Relaxed structures: Ba2In2Bi2P

Films of Ba2In2Bi2P with (010) faces were cut to different thicknesses. Each has the bulk's composition, and bare surfaces. Indices refer to the conventional cell of the ordered crystal (C2/m). The in-plane lattice was held at the bulk's, and all atoms relaxed.

Ba2In2Bi2P (C2/m), relaxed in PBEsol:
{"group": "C2/m", "cell": {"a": 13.006, "b": 4.315, "c": 8.521, "beta": 110.37}, "sites": [["Ba", "4i", 0.0032, 0.5, 0.2644], ["Bi", "4i", 0.2104, 0, 0.6142], ["In", "4i", 0.2118, 0, 0.0993], ["P", "2a", 0, 0, 0]]}

The (010) surface of Ba2In2Bi2P (C2/m), 4.3 Å film, relaxed in r2SCAN:
14
Lattice="12.9774 -0.0323 0 -2.6885 8.2298 0 0 0 15.1528" pbc="T T F"
P 5.144 4.099 6.394
In 2.807 3.127 6.513
In 7.481 5.071 6.513
Bi 8.957 0.723 6.88
Ba 12.179 2.125 6.853
Ba -1.89 6.072 6.853
Bi 1.332 7.475 6.88
Ba 5.943 1.941 8.3
Bi 9.165 3.344 8.273
Bi 1.124 4.854 8.273
Ba 4.346 6.256 8.3
In 2.337 0.972 8.64
In 7.952 7.226 8.64
P 0 0 8.759

The (010) surface of Ba2In2Bi2P (C2/m), 4.3 Å film, relaxed in PBEsol:
14
Lattice="12.8311 -0.0124 0 -2.6459 8.099 0 0 0 15.1528" pbc="T T F"
P 5.093 4.043 6.325
In 2.81 2.967 6.367
In 7.375 5.12 6.367
Ba 12.021 2.051 6.86
Ba -1.836 6.035 6.86
Bi 8.87 0.634 7.023
Bi 1.315 7.453 7.023
Bi 9.053 3.397 8.13
Bi 1.132 4.69 8.13
Ba 5.902 1.98 8.293
Ba 4.283 6.107 8.293
P 0 0 8.828
In 2.283 1.076 8.785
In 7.902 7.01 8.785

The (010) surface of Ba2In2Bi2P (C2/m), 6.5 Å film, relaxed in r2SCAN:
21
Lattice="12.9774 -0.0323 0 -2.6885 8.2298 0 0 0 17.3057" pbc="T T F"
Bi 9.105 1.04 6.46
In 2.845 3.203 6.472
In 7.444 4.994 6.472
Bi 1.184 7.158 6.46
Ba -0.525 2.198 6.614
P 5.144 4.099 6.557
Ba 10.814 6 6.614
P 0 0 8.653
In 2.614 0.642 8.653
Ba 5.982 1.897 8.653
Bi 9.352 3.182 8.653
Bi 0.937 5.016 8.653
Ba 4.307 6.301 8.653
In 7.675 7.555 8.653
Ba -0.525 2.198 10.692
P 5.144 4.099 10.749
Ba 10.814 6 10.692
Bi 9.105 1.04 10.846
In 2.845 3.203 10.834
In 7.444 4.994 10.834
Bi 1.184 7.158 10.846

The (010) surface of Ba2In2Bi2P (C2/m), 6.5 Å film, relaxed in PBEsol:
21
Lattice="12.8311 -0.0124 0 -2.6459 8.099 0 0 0 17.3057" pbc="T T F"
Bi 8.979 1.065 6.459
Bi 1.206 7.021 6.459
Ba -0.528 2.159 6.627
In 2.798 3.139 6.609
P 5.093 4.043 6.557
In 7.387 4.948 6.609
Ba 10.713 5.928 6.627
P 0 0 8.653
In 2.604 0.604 8.653
Ba 5.92 1.878 8.653
Bi 9.26 3.174 8.653
Bi 0.926 4.912 8.653
Ba 4.265 6.209 8.653
In 7.581 7.482 8.653
Ba -0.528 2.159 10.679
In 2.798 3.139 10.697
P 5.093 4.043 10.748
In 7.387 4.948 10.697
Ba 10.713 5.928 10.679
Bi 8.979 1.065 10.847
Bi 1.206 7.021 10.847

The (010) surface of Ba2In2Bi2P (C2/m), 8.6 Å film, relaxed in r2SCAN:
28
Lattice="12.9774 -0.0323 0 -2.6885 8.2298 0 0 0 19.4585" pbc="T T F"
P 5.144 4.099 5.827
Bi 3.043 0.318 6.374
In 2.869 3.252 6.443
In 7.42 4.945 6.443
Bi 7.246 7.88 6.374
Ba -0.418 1.954 7.141
Ba 10.706 6.243 7.141
Ba 5.945 1.916 7.889
Ba 4.344 6.282 7.889
Bi 9.185 3.139 8.182
Bi 1.104 5.059 8.182
In 2.532 0.687 9.281
In 7.756 7.51 9.281
P 0 0 9.499
P 5.144 4.099 9.959
In 2.612 3.411 10.178
In 7.677 4.786 10.178
Bi 8.936 0.928 11.277
Bi 1.352 7.27 11.277
Ba 12.177 2.151 11.569
Ba -1.888 6.047 11.569
Ba 5.562 2.144 12.317
Ba 4.727 6.053 12.317
In 2.276 0.847 13.015
In 8.013 7.351 13.015
Bi 2.101 3.781 13.085
Bi 8.188 4.417 13.085
P 0 0 13.632

The (010) surface of Ba2In2Bi2P (C2/m), 8.6 Å film, relaxed in PBEsol:
28
Lattice="12.8311 -0.0124 0 -2.6459 8.099 0 0 0 19.4585" pbc="T T F"
P 5.093 4.043 5.826
Bi 3.016 0.24 6.443
Bi 7.169 7.847 6.443
In 2.82 3.223 6.494
In 7.365 4.863 6.494
Ba -0.337 1.942 7.245
Ba 10.522 6.145 7.245
Ba 5.877 1.879 7.869
Ba 4.308 6.207 7.869
Bi 9.13 2.969 8.255
Bi 1.056 5.118 8.255
In 2.525 0.649 9.307
In 7.66 7.438 9.307
P 0 0 9.575
P 5.093 4.043 9.883
In 2.567 3.394 10.151
In 7.618 4.692 10.151
Bi 8.794 1.062 11.204
Bi 1.391 7.024 11.204
Ba 12.047 2.152 11.59
Ba -1.862 5.935 11.59
Ba 5.429 2.101 12.213
Ba 4.756 5.985 12.213
In 2.273 0.82 12.964
Bi 2.077 3.804 13.016
Bi 8.108 4.283 13.016
In 7.912 7.267 12.964
P 0 0 13.633

The (010) surface of Ba2In2Bi2P (C2/m), 10.8 Å film, relaxed in r2SCAN:
35
Lattice="12.9774 -0.0323 0 -2.6885 8.2298 0 0 0 21.6113" pbc="T T F"
In 2.779 3.285 6.287
In 7.51 4.912 6.287
P 5.144 4.099 6.463
Bi 9.027 0.897 6.555
Ba -0.66 2.187 6.574
Ba 10.949 6.011 6.574
Bi 1.262 7.3 6.555
P 0 0 8.544
In 2.501 0.851 8.503
Ba 5.937 1.929 8.502
Ba 4.352 6.268 8.502
In 7.788 7.347 8.503
Bi 9.247 3.238 8.561
Bi 1.042 4.959 8.561
Bi 9.029 0.863 10.806
Ba -0.645 2.135 10.806
In 2.786 3.105 10.806
P 5.144 4.099 10.806
In 7.503 5.093 10.806
Ba 10.934 6.063 10.806
Bi 1.26 7.334 10.806
P 0 0 13.067
In 2.501 0.851 13.108
Ba 5.937 1.929 13.109
Bi 9.247 3.238 13.051
Bi 1.042 4.959 13.051
Ba 4.352 6.268 13.109
In 7.788 7.347 13.108
Ba -0.66 2.187 15.037
Ba 10.949 6.011 15.037
Bi 9.027 0.897 15.057
P 5.144 4.099 15.149
Bi 1.262 7.3 15.057
In 2.779 3.285 15.324
In 7.51 4.912 15.324

The (010) surface of Ba2In2Bi2P (C2/m), 10.8 Å film, relaxed in PBEsol:
35
Lattice="12.8311 -0.0124 0 -2.6459 8.099 0 0 0 21.6113" pbc="T T F"
In 2.721 3.263 6.372
In 7.464 4.823 6.372
P 5.093 4.043 6.548
Bi 8.903 0.938 6.616
Ba -0.657 2.161 6.64
Ba 10.843 5.926 6.64
Bi 1.282 7.149 6.616
In 2.473 0.866 8.508
In 7.712 7.221 8.508
P 0 0 8.578
Ba 5.871 1.897 8.555
Bi 9.153 3.233 8.64
Bi 1.032 4.853 8.64
Ba 4.314 6.19 8.555
Bi 8.923 0.841 10.806
Ba -0.642 2.104 10.806
In 2.759 3.03 10.806
P 5.093 4.043 10.806
In 7.426 5.057 10.806
Ba 10.827 5.983 10.806
Bi 1.263 7.245 10.806
P 0 0 13.034
Bi 9.153 3.233 12.971
Bi 1.032 4.853 12.971
In 2.473 0.866 13.103
Ba 5.871 1.897 13.057
Ba 4.314 6.19 13.057
In 7.712 7.221 13.103
Bi 8.903 0.938 14.995
Ba -0.657 2.161 14.972
Ba 10.843 5.926 14.972
Bi 1.282 7.149 14.995
P 5.093 4.043 15.063
In 2.721 3.263 15.239
In 7.464 4.823 15.239
